Relaxed structures: RuO2

In RuO2, one O atom in 16 was replaced by N, P or Cl. All runs used one cell of 24 atoms, in which the atoms and the lattice relaxed.

Cl substituting for O in RuO2 (P42/mnm), 1 in 16, relaxed in r2SCAN (VASP):
{"group": "Imm2", "cell": {"a": 6.331, "b": 12.558, "c": 6.551}, "sites": [["Cl", "2a", 0, 0, 0.7929], ["O", "2a", 0, 0, 0.1766], ["O", "2b", 0, 0.5, 0.1997], ["O", "2b", 0, 0.5, 0.811], ["O", "4d", 0, 0.2531, 0.8084], ["O", "4d", 0, 0.2569, 0.2053], ["O", "8e", 0.1925, 0.3734, 0.5107], ["O", "8e", 0.1946, 0.1254, 0.4868], ["Ru", "2a", 0, 0, 0.4557], ["Ru", "2b", 0, 0.5, 0.509], ["Ru", "4d", 0, 0.1356, 0.0104], ["Ru", "4d", 0, 0.2503, 0.504], ["Ru", "4d", 0, 0.3774, 0.0045]]}
